Crystal record: SnMoS4 (P3m1)

This crystal was modelled from SnMoSe4 (P3m1; itself made from SnS2 by substitution) by replacing Se by S.

Method
rev-vdW-DF2: plane-wave DFT (VASP), gave the structure

Computing times, on virtual CPUs of a shared server
Method | k-points | One run
rev-vdW-DF2 (VASP) | 12×12×3 | not given
r2SCAN (GPAW) | 12×12×3 | 4.7 min on 4 CPUs
One run is the wall time to compute the 6-atom cell from scratch, at fixed geometry with those k-points, plus any analysis of its bands, orbitals and charges, which differs between methods.

A machine-learned potential finds that this structure, once disturbed, distorts and gains at least 70 meV per atom. The density of states is a broadened average over interpolated bands, and can be 20% or more from the value at the Fermi level itself. The formation energy's elemental references include the S8 molecule.

Structure
The crystal is trigonal (P3m1). Its primitive cell in POSCAR format:
SnMoS4
1.0
3.4729 0 0
-1.7364 3.0076 0
0 0 11.7236
S Mo Sn
4 1 1
Direct
0.6667 0.3333 0.7489
0.3333 0.6667 0.2562
0 0 0.9908
0 0 0.5039
0.3333 0.6667 0.6266
0.6667 0.3333 0.1236

Properties
Method | Formation energy (eV/atom) | Volume per atom (Å³) | Density of states at E_F (states/eV per atom)
rev-vdW-DF2 | −0.534 | 20.41 | 0.23

It has no band gap in rev-vdW-DF2, and the states at the Fermi level are mainly Mo d and S p. Local-orbital vdW-DF in the program SIESTA disagrees on the volume per atom, giving 22.96 Å³.